Computed properties of MgSnSi2O6 (R-3)

MgSnSi2O6 was derived from MgSnSi2O6 (R3; itself made from MgSiO3 by substitution) by rearranging the Mg and Sn atoms into a pattern of space group R3.

We optimised the atoms and lattice with plane-wave r2SCAN+rVV10 in VASP, keeping the symmetry. We then ran the hybrid HSE06 (VASP) and TASK (VASP) on the result. For comparison we relaxed it with rev-vdW-DF2 (VASP).

Computing times, on virtual CPUs of a shared AMD EPYC server
Method | k-points | One run
r2SCAN+rVV10 (VASP) | 5×5×5 | 5.5 min on 8 CPUs
rev-vdW-DF2 (VASP) | 5×5×5 | 2.5 min on 6 CPUs
TASK (VASP) | 5×5×5 | 4.1 min on 4 CPUs
HSE06 (VASP) | 3×3×3 | 9.8 min on 16 CPUs
One run is the wall time to compute the 20-atom cell from scratch, at fixed geometry with those k-points, plus any analysis of its bands, orbitals and charges, which differs between methods.

A machine-learned potential finds that this structure, once disturbed, distorts and gains at least 10 meV per atom. TASK is a meta-GGA for band gaps, whose exchange depends strongly on the kinetic energy density, with LDA correlation. In r2SCAN+rVV10 another ordering, of space group R-3, lies 161 meV/atom lower.

data_MgSnSi2O6
_symmetry_space_group_name_H-M 'R-3'
_symmetry_Int_Tables_number 148
_cell_length_a 4.742
_cell_length_b 4.742
_cell_length_c 38.282
_cell_angle_alpha 90
_cell_angle_beta 90
_cell_angle_gamma 120
loop_
_atom_site_label
_atom_site_fract_x
_atom_site_fract_y
_atom_site_fract_z
O1 0.3789 0.0004 0.0259
O2 0.3338 0.0402 0.1921
Mg1 0 0 0.041
Sn1 0 0 0.443
Si1 0 0 0.1668
Si2 0 0 0.3333

Mg has 3 O at 1.89 Å; Si has 6 O at 1.78 to 1.79 Å; Sn has 3 O at 2.14 Å.

Band gap (eV): r2SCAN+rVV10 gives 2.77, HSE06 gives 3.58, rev-vdW-DF2 gives 2.47, TASK gives 4.02
Formation energy (eV/atom): r2SCAN+rVV10 gives −2.568, rev-vdW-DF2 gives −2.482
Volume per atom (Å³): r2SCAN+rVV10 gives 12.43, rev-vdW-DF2 gives 12.58
Harmonic-mean electron mass (m_e): r2SCAN+rVV10 gives 1.139, rev-vdW-DF2 gives 1.160
Harmonic-mean hole mass (m_e): rev-vdW-DF2 gives 0.84

In r2SCAN+rVV10 the gap is indirect; the valence edge is mainly O p.